Relaxed structures: Bi2Sb4Se2Te7

In a sheet of Bi2Sb4Se2Te7, a fraction x of the Sb atoms was replaced by As. Every composition used one cell of 15 atoms with 4 of these sites, and the atoms and the in-plane lattice relaxed.

A sheet of Bi2Sb4Se2Te7, relaxed in PBE:
15
Lattice="11.3769 0.0026 0 -0.8116 4.2173 0 0 0 20.3798" pbc="T T F"
Te 4.89 0.941 6.511
Te 0.812 2.343 6.455
Te 8.139 3.753 6.582
Sb 5.705 3.285 8.209
Bi 2.4 0.462 8.262
Bi 9.817 1.889 8.377
Te 7.272 1.399 10.243
Se 0.011 0.002 10.282
Te 3.291 2.82 10.339
Sb 0.75 2.331 12.186
Sb 8.088 3.743 12.248
Sb 4.932 0.949 12.273
Se 5.779 3.299 13.7
Te 2.363 0.455 13.886
Te 9.708 1.868 13.954

A sheet of Bi2Sb3AsSe2Te7, relaxed in PBE:
15
Lattice="11.3044 0.0103 0 -0.8036 4.1757 0 0 0 20.4276" pbc="T T F"
Te 4.84 0.931 6.516
Te 0.787 2.317 6.477
Te 8.075 3.719 6.641
Sb 5.637 3.25 8.244
Bi 2.384 0.459 8.302
Bi 9.772 1.88 8.449
Te 7.21 1.388 10.273
Se 0.031 0.006 10.373
Te 3.207 2.782 10.41
As 0.749 2.309 12.208
Sb 8.113 3.726 12.224
Sb 4.915 0.946 12.306
Se 5.779 3.277 13.728
Te 2.186 0.421 13.75
Te 9.821 1.89 13.878

A sheet of Bi2Sb2As2Se2Te7, relaxed in PBE:
15
Lattice="11.2032 0.0129 0 -0.7954 4.1331 0 0 0 20.3538" pbc="T T F"
Te 0.782 2.293 6.398
Te 4.953 0.953 6.642
Te 7.86 3.656 6.683
Bi 2.392 0.46 8.241
As 5.633 3.227 8.237
Bi 9.675 1.862 8.424
Te 7.077 1.362 10.143
Se 0.04 0.008 10.331
Te 3.202 2.759 10.35
As 0.767 2.291 12.137
Sb 8.012 3.685 12.138
Sb 4.863 0.936 12.267
Te 2.165 0.417 13.724
Se 5.731 3.246 13.704
Te 9.702 1.867 13.802

A sheet of Bi2SbAs3Se2Te7, relaxed in PBE:
15
Lattice="11.1619 0.0242 0 -0.7882 4.096 0 0 0 20.2801" pbc="T T F"
Te 0.79 2.276 6.372
Te 7.815 3.628 6.648
Te 4.945 0.952 6.658
Bi 2.355 0.453 8.243
As 5.624 3.206 8.259
Bi 9.643 1.856 8.393
Te 7.109 1.368 10.203
Se 0.03 0.006 10.266
Te 3.223 2.744 10.349
As 0.703 2.259 12.09
As 7.936 3.651 12.099
Sb 4.891 0.941 12.207
Te 9.531 1.834 13.595
Se 5.932 3.265 13.591
Te 2.088 0.402 13.69

A sheet of Bi2As4Se2Te7, relaxed in PBE:
15
Lattice="10.9692 0.0093 0 -0.78 4.0532 0 0 0 20.2064" pbc="T T F"
Te 0.777 2.251 6.35
Te 4.866 0.936 6.57
Te 7.721 3.587 6.596
Bi 2.336 0.45 8.228
As 5.54 3.168 8.195
Bi 9.465 1.821 8.41
Te 6.929 1.333 10.184
Se 0.052 0.01 10.286
Te 3.203 2.718 10.383
As 4.762 0.916 12.091
As 0.756 2.247 12.066
As 7.721 3.588 12.094
Se 5.601 3.179 13.427
Te 2.275 0.438 13.61
Te 9.321 1.794 13.612
